Crystal record: Sm4V4Pd8C (P4/mmm)

The starting structure is that of Eu4Pd12B (P4/mmm), with Eu replaced by Sm, the Pd on one of its sites replaced by V, and B replaced by C.

VASP relaxed the atoms and the lattice in PBE, with PBE PAW potentials (C, V_pv, Pd, Sm_3), a 520 eV cutoff, Gaussian smearing of 0.1 eV and 6×6×2 k-points along the computed cell's own vectors. The spins are collinear and spin–orbit coupling is left out, so no moment has an orbital part. An atom's moment is the part within a sphere round it, so the atoms' moments needn't add up to the cell's. In a test, such moments on V to Ni lay typically 0.2 to 0.4 μB from measured ordered moments. In a test, a search of spin orders like the one below ended with antiparallel spins for three in four known antiferromagnets, and with parallel ones for seven in eight ferromagnets.

Computing times, on virtual CPUs of a shared Intel Xeon server
Method | k-points | Work | Runs | Total CPU time
PBE (VASP) | 6×6×2 | 1 cell of 17 atoms, relaxed | 7 | 4.3 h
A total includes any relaxation, mostly from another method's geometry, and further runs for band edges, spin states, other properties or references, whose cells and meshes can differ.

The 4f electrons of Sm are frozen in the core, as in Sm³⁺, so no computed moment includes theirs. By Hund's rules the free ion has 0.71 μB, from spin and orbit together, and a crystal's field can lower that. The PBE formation energy is against the pure elements, each relaxed by the same method, and has no fitted corrections. In a test on known compounds, such values lay typically 0.05 eV per atom from measured enthalpies, and over 0.18 in one case of ten. It doesn't show whether the crystal is stable against other compounds.

Property | Method and value
Net spin moment of the 17-atom cell, without the 4f electrons of Sm | PBE gives 0.00 μB
Formation energy | PBE gives −0.203 eV/atom
Volume | PBE gives 18.13 Å³ per atom

In PBE the state given has antiparallel spins that cancel, and no gap or one of under 0.1 eV. Its spins started with sizes of 2.5 μB on V. The crystal was first relaxed from a start with parallel spins, and two other patterns of signs were then tried at that geometry. The lower lay 111 meV per atom of V below the first state, so it was relaxed in its turn and is the one given. The first had parallel spins, with a net moment of 10.83 μB for this cell. An order that wasn't tried may lie lower. The relaxation kept the symmetry of the atoms and their starting spins. Any distortions of under 0.02 Å were then averaged out.

The crystal is tetragonal (P4/mmm). Its 17-atom cell in POSCAR format:
Sm4V4Pd8C
1.0
4.1557 0 0
0 4.1557 0
0 0 17.8428
C V Pd Sm
1 4 8 4
Direct
0.5 0.5 0
0 0.5 0.2526
0 0.5 0.7474
0.5 0 0.2526
0.5 0 0.7474
0 0.5 0
0 0.5 0.5
0.5 0.5 0.8735
0.5 0.5 0.1265
0.5 0.5 0.3741
0.5 0.5 0.6259
0.5 0 0
0.5 0 0.5
0 0 0.8761
0 0 0.1239
0 0 0.3865
0 0 0.6135

Spin moments in μB, without the 4f electrons of Sm, in the same order of atoms:
PBE: 0.00 2.20 2.20 −2.20 −2.20 −0.01 −0.01 0.00 0.00 0.00 0.00 0.01 0.01 0.00 0.00 0.00 0.00